Tetragonal LaMnAl2 from first principles

The starting structure is that of MnZn (Pm-3m), with Zn replaced by Al and half of the Mn replaced by La in one ordered arrangement.

Structure relaxed by PBEsol in the program VASP. Also run on that structure: LAK (VASP). Relaxed separately: the machine-learned potential MACE-MPA-0.

Computing times, on virtual CPUs of a shared server
Method | k-points | One run
PBEsol (VASP) | 12×12×5 | 3.4 min on 4 CPUs
LAK (VASP) | 12×12×5 | 33 min on 1 CPU
MACE-MPA-0 | n/a | under 1 s on 1 CPU
One run is the wall time to compute the 4-atom cell from scratch, at fixed geometry with those k-points, plus any analysis of its bands, orbitals and charges, which differs between methods.

A machine-learned potential finds that this structure, once disturbed, distorts and gains at least 32 meV per atom. The density of states is a broadened average over interpolated bands, and can be 20% or more from the value at the Fermi level itself. The formation energy's elemental references include antiferromagnetic fcc Mn. The Fermi velocity is from interpolated bands, which at times puts it 10 to 20% too low. Bulk LaMnAl2 was computed with parallel spins. At its relaxed geometry under PBEsol, the lower of two antiparallel starts ends within 15 meV per magnetic atom, so the true order is left open.

The crystal is tetragonal (P4/mmm). Its primitive cell in fractional coordinates:
a, b, c = 3.049, 3.049, 7.639 Å; α, β, γ = 90°, 90°, 90°
Al 0.5 0.5 0.3244
Al 0.5 0.5 0.6756
Mn 0 0 0.5
La 0 0 0

Formation energy (eV/atom): PBEsol gives −0.177, MACE-MPA-0 gives −0.219
Spin moment per atom (μB): PBEsol gives 0.33, LAK gives 0.80
Volume per atom (Å³): PBEsol gives 17.76, MACE-MPA-0 gives 19.17
Bulk modulus (GPa): MACE-MPA-0 gives 66
Density of states at E_F (states/eV per atom): PBEsol gives 0.91, LAK gives 0.64
Mean Fermi velocity (10⁵ m/s): PBEsol gives 2.7, LAK gives 4.2

It has no band gap in PBEsol, and the states at the Fermi level are mainly Mn d.

At 0 K, MACE-MPA-0 finds it unstable, with imaginary vibration in a supercell of 64 atoms (down to 28i cm⁻¹).